Relaxed structures: Al3InAs4

In Al3InAs4, one As atom in 16 was replaced by Si, S or Sn. All runs used one cell of 32 atoms, in which the atoms and the lattice relaxed.

Al3InAs4 (P-43m), relaxed in LDA (SIESTA):
{"group": "P-43m", "cell": {"a": 5.743}, "sites": [["Al", "3d", 0, 0, 0.5], ["As", "4e", 0.2396, 0.2396, 0.2396], ["In", "1b", 0.5, 0.5, 0.5]]}

Si substituting for As in Al3InAs4 (P-43m), 1 in 16, relaxed in PBE (GPAW):
{"group": "R3m", "cell": {"a": 16.522, "c": 10.108}, "sites": [["Al", "9b", 0.083, 0.1659, 0.4163], ["Al", "9b", 0.1648, 0.0824, 0.0808], ["Al", "18c", 0.0838, 0.417, 0.4164], ["As", "9b", 0.0003, 0.5001, 0.0104], ["As", "9b", 0.0861, 0.1723, 0.6633], ["As", "9b", 0.1604, 0.0802, 0.3295], ["As", "18c", 0.0865, 0.4126, 0.663], ["In", "3a", 0, 0, 0.7601], ["In", "9b", 0.0008, 0.5004, 0.7497], ["Si", "3a", 0, 0, 0.014]]}

Si substituting for As in Al3InAs4 (P-43m), 1 in 16, relaxed in PBEsol (VASP):
{"group": "R3m", "cell": {"a": 16.351, "c": 10.003}, "sites": [["Al", "9b", 0.083, 0.1659, 0.4161], ["Al", "9b", 0.1652, 0.0826, 0.081], ["Al", "18c", 0.0839, 0.4171, 0.4163], ["As", "9b", 0.0003, 0.5002, 0.0103], ["As", "9b", 0.086, 0.172, 0.6632], ["As", "9b", 0.1607, 0.0804, 0.3296], ["As", "18c", 0.0863, 0.4126, 0.663], ["In", "3a", 0, 0, 0.7601], ["In", "9b", 0.0009, 0.5005, 0.7499], ["Si", "3a", 0, 0, 0.0139]]}

Si substituting for As in Al3InAs4 (P-43m), 1 in 16, relaxed in LDA (SIESTA):
{"group": "R3m", "cell": {"a": 16.257, "c": 9.943}, "sites": [["Al", "9b", 0.083, 0.1659, 0.4161], ["Al", "9b", 0.1653, 0.0826, 0.081], ["Al", "18c", 0.0839, 0.4171, 0.4164], ["As", "9b", 0.0003, 0.5001, 0.0106], ["As", "9b", 0.0861, 0.1723, 0.6631], ["As", "9b", 0.1606, 0.0803, 0.3295], ["As", "18c", 0.0864, 0.4125, 0.6631], ["In", "3a", 0, 0, 0.7596], ["In", "9b", 0.0009, 0.5004, 0.7499], ["Si", "3a", 0, 0, 0.0135]]}

S substituting for As in Al3InAs4 (P-43m), 1 in 16, relaxed in PBE (GPAW):
{"group": "R3m", "cell": {"a": 16.511, "c": 10.111}, "sites": [["Al", "9b", 0.0836, 0.1672, 0.4169], ["Al", "9b", 0.1652, 0.0826, 0.0838], ["Al", "18c", 0.0003, 0.251, 0.7504], ["As", "9b", 0.0876, 0.1752, 0.6643], ["As", "9b", 0.1582, 0.0791, 0.3292], ["As", "9b", 0.1668, 0.3337, 0.3437], ["As", "18c", 0.0879, 0.4149, 0.6632], ["In", "3a", 0, 0, 0.7436], ["In", "9b", 0.1672, 0.3344, 0.0829], ["S", "3a", 0, 0, 0.0127]]}

S substituting for As in Al3InAs4 (P-43m), 1 in 16, relaxed in PBEsol (VASP):
{"group": "R3m", "cell": {"a": 16.295, "c": 9.999}, "sites": [["Al", "9b", 0.0835, 0.1669, 0.4174], ["Al", "9b", 0.165, 0.0825, 0.084], ["Al", "18c", 0.0006, 0.2513, 0.7506], ["As", "9b", 0.0875, 0.1751, 0.6644], ["As", "9b", 0.1579, 0.0789, 0.3288], ["As", "9b", 0.1668, 0.3336, 0.3437], ["As", "18c", 0.0882, 0.4152, 0.6631], ["In", "3a", 0, 0, 0.7429], ["In", "9b", 0.1674, 0.3348, 0.0828], ["S", "3a", 0, 0, 0.0124]]}

S substituting for As in Al3InAs4 (P-43m), 1 in 16, relaxed in LDA (SIESTA):
{"group": "R3m", "cell": {"a": 16.19, "c": 9.949}, "sites": [["Al", "9b", 0.0834, 0.1668, 0.4174], ["Al", "9b", 0.1658, 0.0829, 0.0845], ["Al", "18c", 0.0007, 0.2513, 0.7504], ["As", "9b", 0.0876, 0.1752, 0.6638], ["As", "9b", 0.1579, 0.079, 0.3287], ["As", "9b", 0.1668, 0.3336, 0.344], ["As", "18c", 0.0881, 0.4151, 0.6626], ["In", "3a", 0, 0, 0.7433], ["In", "9b", 0.1673, 0.3347, 0.0832], ["S", "3a", 0, 0, 0.0139]]}

Sn substituting for As in Al3InAs4 (P-43m), 1 in 16, relaxed in PBE (GPAW):
{"group": "R3m", "cell": {"a": 16.626, "c": 10.152}, "sites": [["Al", "9b", 0.0833, 0.1667, 0.4153], ["Al", "9b", 0.1763, 0.0881, 0.0853], ["Al", "18c", 0.0848, 0.4168, 0.4159], ["As", "9b", 0.0004, 0.5002, 0.0108], ["As", "9b", 0.0871, 0.1741, 0.6614], ["As", "9b", 0.1616, 0.0808, 0.3319], ["As", "18c", 0.0838, 0.4104, 0.6626], ["In", "3a", 0, 0, 0.7444], ["In", "9b", 0.0014, 0.5007, 0.7515], ["Sn", "3a", 0, 0, 0.0155]]}

Sn substituting for As in Al3InAs4 (P-43m), 1 in 16, relaxed in PBEsol (VASP):
{"group": "R3m", "cell": {"a": 16.453, "c": 10.044}, "sites": [["Al", "9b", 0.0833, 0.1666, 0.415], ["Al", "9b", 0.1769, 0.0885, 0.0855], ["Al", "18c", 0.085, 0.4169, 0.4159], ["As", "9b", 0.0005, 0.5002, 0.0108], ["As", "9b", 0.087, 0.174, 0.6613], ["As", "9b", 0.1618, 0.0809, 0.3321], ["As", "18c", 0.0835, 0.4104, 0.6626], ["In", "3a", 0, 0, 0.7442], ["In", "9b", 0.0015, 0.5008, 0.7518], ["Sn", "3a", 0, 0, 0.0155]]}

Sn substituting for As in Al3InAs4 (P-43m), 1 in 16, relaxed in r2SCAN (VASP):
{"group": "R3m", "cell": {"a": 16.465, "c": 10.044}, "sites": [["Al", "9b", 0.0834, 0.1667, 0.4153], ["Al", "9b", 0.1769, 0.0885, 0.0855], ["Al", "18c", 0.0849, 0.4167, 0.416], ["As", "9b", 0.0004, 0.5002, 0.011], ["As", "9b", 0.0872, 0.1745, 0.6614], ["As", "9b", 0.1614, 0.0807, 0.3321], ["As", "18c", 0.0836, 0.4101, 0.6626], ["In", "3a", 0, 0, 0.7431], ["In", "9b", 0.0015, 0.5007, 0.7513], ["Sn", "3a", 0, 0, 0.0153]]}

Sn substituting for As in Al3InAs4 (P-43m), 1 in 16, relaxed in LDA (SIESTA):
{"group": "R3m", "cell": {"a": 16.35, "c": 9.983}, "sites": [["Al", "9b", 0.0833, 0.1666, 0.415], ["Al", "9b", 0.1761, 0.088, 0.0854], ["Al", "18c", 0.0849, 0.4169, 0.4161], ["As", "9b", 0.0004, 0.5002, 0.0109], ["As", "9b", 0.0871, 0.1742, 0.6612], ["As", "9b", 0.1617, 0.0808, 0.332], ["As", "18c", 0.0837, 0.4104, 0.6627], ["In", "3a", 0, 0, 0.7441], ["In", "9b", 0.0015, 0.5008, 0.7515], ["Sn", "3a", 0, 0, 0.0146]]}
